Relaxed structures: Pd5InSe

In Pd5InSe, one In atom in 4 was replaced by Sc or Sn. All runs used one cell of 28 atoms, in which the atoms and the lattice relaxed.

Pd5InSe (P4/mmm), relaxed in SG4 (VASP):
{"group": "P4/mmm", "cell": {"a": 4.008, "c": 7.007}, "sites": [["In", "1c", 0.5, 0.5, 0], ["Pd", "1a", 0, 0, 0], ["Pd", "4i", 0, 0.5, 0.2829], ["Se", "1b", 0, 0, 0.5]]}

Pd5InSe (P4/mmm), relaxed in HSE06 (our DFT code):
{"group": "P4/mmm", "cell": {"a": 4.058, "c": 6.979}, "sites": [["In", "1c", 0.5, 0.5, 0], ["Pd", "1a", 0, 0, 0], ["Pd", "4i", 0, 0.5, 0.2827], ["Se", "1b", 0, 0, 0.5]]}

Sc substituting for In in Pd5InSe (P4/mmm), 1 in 4, relaxed in r2SCAN (our DFT code):
{"group": "I4/mmm", "cell": {"a": 8.096, "c": 14.112}, "sites": [["In", "2a", 0, 0, 0], ["In", "4c", 0, 0.5, 0], ["Pd", "8h", 0.248, 0.248, 0.5], ["Pd", "16n", 0, 0.248, 0.3613], ["Pd", "16n", 0, 0.25, 0.1391], ["Sc", "2b", 0, 0, 0.5], ["Se", "8f", 0.25, 0.25, 0.25]]}

Sc substituting for In in Pd5InSe (P4/mmm), 1 in 4, relaxed in PBEsol (our DFT code):
{"group": "I4/mmm", "cell": {"a": 8.019, "c": 14.005}, "sites": [["In", "2a", 0, 0, 0], ["In", "4c", 0, 0.5, 0], ["Pd", "8h", 0.248, 0.248, 0.5], ["Pd", "16n", 0, 0.2482, 0.3598], ["Pd", "16n", 0, 0.25, 0.1406], ["Sc", "2b", 0, 0, 0.5], ["Se", "8f", 0.25, 0.25, 0.25]]}

Sc substituting for In in Pd5InSe (P4/mmm), 1 in 4, relaxed in SG4 (VASP):
{"group": "I4/mmm", "cell": {"a": 8.026, "c": 13.959}, "sites": [["In", "2a", 0, 0, 0], ["In", "4c", 0, 0.5, 0], ["Pd", "8h", 0.2482, 0.2482, 0.5], ["Pd", "16n", 0, 0.2484, 0.3592], ["Pd", "16n", 0, 0.25, 0.1412], ["Sc", "2b", 0, 0, 0.5], ["Se", "8f", 0.25, 0.25, 0.25]]}

Sc substituting for In in Pd5InSe (P4/mmm), 1 in 4, relaxed in HSE06 (our DFT code):
{"group": "I4/mmm", "cell": {"a": 8.133, "c": 13.887}, "sites": [["In", "2a", 0, 0, 0], ["In", "4c", 0, 0.5, 0], ["Pd", "8h", 0.2483, 0.2483, 0.5], ["Pd", "16n", 0, 0.2481, 0.3596], ["Pd", "16n", 0, 0.25, 0.1411], ["Sc", "2b", 0, 0, 0.5], ["Se", "8f", 0.25, 0.25, 0.25]]}

Sn substituting for In in Pd5InSe (P4/mmm), 1 in 4, relaxed in r2SCAN (our DFT code):
{"group": "I4/mmm", "cell": {"a": 8.094, "c": 14.174}, "sites": [["In", "2a", 0, 0, 0], ["In", "4c", 0, 0.5, 0], ["Pd", "8h", 0.2497, 0.2497, 0.5], ["Pd", "16n", 0, 0.2489, 0.3611], ["Pd", "16n", 0, 0.2503, 0.1392], ["Se", "8f", 0.25, 0.25, 0.25], ["Sn", "2b", 0, 0, 0.5]]}

Sn substituting for In in Pd5InSe (P4/mmm), 1 in 4, relaxed in PBEsol (our DFT code):
{"group": "I4/mmm", "cell": {"a": 8.016, "c": 14.074}, "sites": [["In", "2a", 0, 0, 0], ["In", "4c", 0, 0.5, 0], ["Pd", "8h", 0.2495, 0.2495, 0.5], ["Pd", "16n", 0, 0.2491, 0.3596], ["Pd", "16n", 0, 0.2503, 0.1406], ["Se", "8f", 0.25, 0.25, 0.25], ["Sn", "2b", 0, 0, 0.5]]}

Sn substituting for In in Pd5InSe (P4/mmm), 1 in 4, relaxed in SG4 (VASP):
{"group": "I4/mmm", "cell": {"a": 8.027, "c": 14.008}, "sites": [["In", "2a", 0, 0, 0], ["In", "4c", 0, 0.5, 0], ["Pd", "8h", 0.2495, 0.2495, 0.5], ["Pd", "16n", 0, 0.249, 0.3591], ["Pd", "16n", 0, 0.2503, 0.1411], ["Se", "8f", 0.25, 0.25, 0.25], ["Sn", "2b", 0, 0, 0.5]]}

Sn substituting for In in Pd5InSe (P4/mmm), 1 in 4, relaxed in HSE06 (our DFT code):
{"group": "I4/mmm", "cell": {"a": 8.124, "c": 13.958}, "sites": [["In", "2a", 0, 0, 0], ["In", "4c", 0, 0.5, 0], ["Pd", "8h", 0.2493, 0.2493, 0.5], ["Pd", "16n", 0, 0.2484, 0.3592], ["Pd", "16n", 0, 0.2505, 0.1412], ["Se", "8f", 0.25, 0.25, 0.25], ["Sn", "2b", 0, 0, 0.5]]}
